Relaxed structures: Pb5SSe2Te2

Films of Pb5SSe2Te2 with (010) faces were cut to different thicknesses. Each has the bulk's composition, and bare surfaces. Indices refer to the conventional cell of the ordered crystal (C2/m). On the hexagonal axes of the simpler crystal in which S and Se aren't told apart, (010) is of the type {11-20}. The in-plane lattice was held at the bulk's, and all atoms relaxed.

The (010) surface of Pb5SSe2Te2 (C2/m), 4.4 Å film, relaxed in r2SCAN:
20
Lattice="18.2886 0 0 -1.0781 7.6137 0 0 0 15.1941" pbc="T T F"
Te 6.856 2.32 6.394
Te 10.355 5.294 6.394
Pb 1.47 1.655 6.556
Pb 15.741 5.958 6.556
Pb 12.585 2.855 6.682
Pb 4.625 4.759 6.682
Pb 9.144 0 6.821
Se 14.717 0.642 6.806
Se 2.493 6.972 6.806
S -0.539 3.807 7.042
S 0 0 8.152
Se 3.032 3.165 8.388
Pb 8.605 3.807 8.373
Se 14.178 4.449 8.388
Pb 5.164 0.952 8.512
Pb 12.046 6.662 8.512
Pb 16.28 2.151 8.638
Pb 0.931 5.462 8.638
Te 10.894 1.487 8.8
Te 6.316 6.127 8.8

The (010) surface of Pb5SSe2Te2 (C2/m), 4.4 Å film, relaxed in PBEsol:
20
Lattice="18.0566 0.0029 0 -1.0632 7.5131 0 0 0 15.1941" pbc="T T F"
Te 6.778 2.284 6.337
Te 10.215 5.233 6.337
Pb 1.469 1.636 6.586
Pb 15.525 5.88 6.586
Se 14.521 0.64 6.745
Pb 12.403 2.839 6.735
Pb 4.59 4.677 6.735
Se 2.472 6.876 6.745
Pb 9.028 0.001 6.874
S -0.532 3.757 7.025
S 0 0 8.169
Pb 8.497 3.758 8.321
Se 3.004 3.12 8.449
Se 13.989 4.396 8.449
Pb 5.122 0.921 8.459
Pb 11.872 6.595 8.459
Pb 16.056 2.123 8.608
Pb 0.937 5.393 8.608
Te 10.747 1.476 8.857
Te 6.247 6.04 8.857

The (010) surface of Pb5SSe2Te2 (C2/m), 6.6 Å film, relaxed in r2SCAN:
30
Lattice="18.2886 0 0 -1.0781 7.6137 0 0 0 17.3881" pbc="T T F"
Te 6.967 2.259 6.391
Te 10.244 5.354 6.391
Pb 9.144 0 6.529
Se 14.574 0.802 6.564
Pb 12.782 2.859 6.552
Pb 4.429 4.755 6.552
Se 2.637 6.811 6.564
Pb 1.214 1.797 6.725
S -0.539 3.807 6.695
Pb 15.996 5.817 6.725
S 0 0 8.694
Pb 5.374 0.92 8.694
Te 10.909 1.538 8.694
Pb 16.042 2.069 8.694
Se 2.944 3.038 8.694
Pb 8.605 3.807 8.694
Se 14.266 4.575 8.694
Pb 1.168 5.545 8.694
Te 6.301 6.076 8.694
Pb 11.836 6.694 8.694
Pb 1.214 1.797 10.663
S -0.539 3.807 10.693
Pb 15.996 5.817 10.663
Se 14.574 0.802 10.824
Pb 12.782 2.859 10.836
Pb 4.429 4.755 10.836
Se 2.637 6.811 10.824
Pb 9.144 0 10.859
Te 6.967 2.259 10.997
Te 10.244 5.354 10.997

The (010) surface of Pb5SSe2Te2 (C2/m), 6.6 Å film, relaxed in PBEsol:
30
Lattice="18.0566 0.0029 0 -1.0632 7.5131 0 0 0 17.3881" pbc="T T F"
Te 6.858 2.265 6.426
Te 10.136 5.251 6.426
Pb 9.028 0.001 6.538
Se 14.409 0.746 6.609
Pb 12.599 2.858 6.59
Pb 4.395 4.658 6.59
Se 2.584 6.77 6.609
Pb 1.257 1.703 6.732
S -0.532 3.757 6.743
Pb 15.736 5.813 6.732
S 0 0 8.694
Pb 5.236 0.865 8.694
Te 10.752 1.504 8.694
Pb 15.907 2.108 8.694
Se 2.953 3.006 8.694
Pb 8.497 3.758 8.694
Se 14.04 4.51 8.694
Pb 1.087 5.408 8.694
Te 6.241 6.012 8.694
Pb 11.758 6.651 8.694
S -0.532 3.757 10.645
Pb 1.257 1.703 10.656
Pb 15.736 5.813 10.656
Se 14.409 0.746 10.779
Pb 12.599 2.858 10.798
Pb 4.395 4.658 10.798
Se 2.584 6.77 10.779
Pb 9.028 0.001 10.851
Te 6.858 2.265 10.962
Te 10.136 5.251 10.962

The (010) surface of Pb5SSe2Te2 (C2/m), 8.8 Å film, relaxed in r2SCAN:
40
Lattice="18.2886 0 0 -1.0781 7.6137 0 0 0 19.5822" pbc="T T F"
Te 6.831 2.294 6.18
Te 10.38 5.32 6.18
Pb 9.144 0 6.51
Pb 12.653 2.921 6.547
Pb 4.557 4.693 6.547
Se 14.769 0.734 6.6
Pb 1.428 1.613 6.593
Pb 15.783 6.001 6.593
Se 2.441 6.88 6.6
S -0.539 3.807 6.883
Pb 8.605 3.807 8.176
S 0 0 8.295
Pb 5.18 0.853 8.324
Pb 12.03 6.761 8.324
Se 3.075 3.123 8.406
Se 14.135 4.49 8.406
Te 10.846 1.48 8.555
Pb 16.247 2.211 8.554
Pb 0.963 5.403 8.554
Te 6.365 6.134 8.555
Pb 1.502 1.596 11.028
Te 6.904 2.327 11.027
Te 10.307 5.287 11.027
Pb 15.708 6.017 11.028
Se 14.674 0.683 11.176
Se 2.536 6.93 11.176
Pb 12.569 2.954 11.258
S -0.539 3.807 11.287
Pb 4.641 4.66 11.258
Pb 9.144 0 11.406
S 0 0 12.699
Pb 5.096 0.886 13.035
Pb 16.322 2.194 12.989
Se 2.98 3.073 12.982
Se 14.23 4.541 12.982
Pb 0.889 5.42 12.989
Pb 12.114 6.728 13.035
Pb 8.605 3.807 13.072
Te 10.919 1.513 13.402
Te 6.292 6.101 13.402

The (010) surface of Pb5SSe2Te2 (C2/m), 8.8 Å film, relaxed in PBEsol:
40
Lattice="18.0566 0.0029 0 -1.0632 7.5131 0 0 0 19.5822" pbc="T T F"
Te 6.741 2.255 6.221
Te 10.252 5.262 6.221
Pb 9.028 0.001 6.625
Se 14.585 0.741 6.599
Se 2.409 6.775 6.599
Pb 1.429 1.571 6.722
Pb 12.466 2.909 6.673
Pb 4.527 4.607 6.673
Pb 15.565 5.945 6.722
S -0.532 3.757 6.867
Pb 8.497 3.758 8.218
Pb 5.104 0.806 8.36
Pb 11.889 6.71 8.36
S 0 0 8.45
Pb 16.046 2.207 8.574
Se 3.055 3.076 8.554
Se 13.938 4.44 8.554
Pb 0.947 5.309 8.574
Te 10.694 1.462 8.687
Te 6.3 6.054 8.687
Te 6.831 2.298 10.895
Te 10.162 5.218 10.895
Se 14.47 0.684 11.028
Pb 1.479 1.553 11.008
Pb 15.515 5.964 11.008
Se 2.523 6.832 11.028
S -0.532 3.757 11.132
Pb 12.421 2.953 11.222
Pb 4.572 4.563 11.222
Pb 9.028 0.001 11.364
S 0 0 12.715
Pb 5.059 0.851 12.909
Pb 16.096 2.188 12.86
Pb 0.897 5.328 12.86
Pb 11.934 6.665 12.909
Se 2.94 3.018 12.983
Pb 8.497 3.758 12.957
Se 14.053 4.498 12.983
Te 10.784 1.505 13.361
Te 6.209 6.011 13.361
